Magnetic moments of NdNi4Sn2 (I4/mcm)

The starting structure is Materials Project mp-1104209.

VASP relaxed the atoms and the lattice in PBE, with PBE PAW potentials (Ni_pv, Sn_d, Nd_3), a 520 eV cutoff, Gaussian smearing of 0.1 eV and 5×5×5 k-points along the computed cell's own vectors. The spins are collinear and spin–orbit coupling is left out, so no moment has an orbital part. An atom's moment is the part within a sphere round it, so the atoms' moments needn't add up to the cell's.

Computing times, on virtual CPUs of a shared Intel Xeon server
Method | k-points | Work | Runs | Total CPU time
PBE (VASP) | 5×5×5 | 1 cell of 14 atoms, relaxed | 5 | 6.1 h
A total includes any relaxation, mostly from another method's geometry, and further runs for band edges, spin states, other properties or references, whose cells and meshes can differ.

The 4f electrons of Nd are frozen in the core, as in Nd³⁺, so no computed moment includes theirs. By Hund's rules the free ion has 3.27 μB, from spin and orbit together, and a crystal's field can lower that. The PBE formation energy is against the pure elements, each relaxed by the same method, and has no fitted corrections. In a test on known compounds, such values lay typically 0.05 eV per atom from measured enthalpies, and over 0.18 in one case of ten. It doesn't show whether the crystal is stable against other compounds.

The crystal is tetragonal (I4/mcm). Its 14-atom cell in JSON:
{"lattice_angstrom": [[-3.8455, 3.8455, 3.9697], [3.8455, -3.8455, 3.9697], [3.8455, 3.8455, -3.9697]], "species": ["Ni", "Ni", "Ni", "Ni", "Ni", "Ni", "Ni", "Ni", "Sn", "Sn", "Sn", "Sn", "Nd", "Nd"], "fractional": [[0.3014, 0.8014, 0.7747], [0.0268, 0.5268, 0.2253], [0.5268, 0.3014, 0.5], [0.8014, 0.0268, 0.5], [0.1986, 0.9732, 0.5], [0.4732, 0.6986, 0.5], [0.6986, 0.1986, 0.2253], [0.9732, 0.4732, 0.7747], [0.3394, 0.8394, 0.1789], [0.6606, 0.1606, 0.8211], [0.1606, 0.3394, 0.5], [0.8394, 0.6606, 0.5], [0.25, 0.25, 0.0], [0.75, 0.75, 0.0]]}

Spin moments in μB, without the 4f electrons of Nd, in the same order of atoms:
PBE: 0.00 0.00 0.00 0.00 0.00 0.00 0.00 0.00 0.00 0.00 0.00 0.00 0.00 0.00

Property | Method and value
Net spin moment of the 14-atom cell, without the 4f electrons of Nd | PBE gives 0.00 μB
Formation energy | PBE gives −0.407 eV/atom
Volume | PBE gives 16.77 Å³ per atom

In PBE the state given has no atom with a moment of 0.1 μB or more, and no gap or one of under 0.1 eV. Its spins started with sizes of 1.5 μB on Ni. The crystal was first relaxed from a start with parallel spins, and two other patterns of signs were then tried at that geometry. Both ended with much the same moments as the first. An order that wasn't tried may lie lower. The relaxation kept the symmetry of the atoms and their starting spins. Any distortions of under 0.02 Å were then averaged out.